Relaxed structures: NaCuSe

In NaCuSe, every Cu atom was replaced by Ag, Cs or Au. Each began in the structure of NaCuSe, and the atoms and the lattice relaxed within its symmetry.

NaCsSe (P4/nmm), unstable to distortion according to a learned potential, relaxed in PBEsol (VASP):
{"group": "P4/nmm", "origin": 2, "cell": {"a": 5.101, "c": 8.517}, "sites": [["Cs", "2b", 0.25, 0.75, 0.5], ["Na", "2c", 0.25, 0.25, 0.9051], ["Se", "2c", 0.25, 0.25, 0.2283]]}
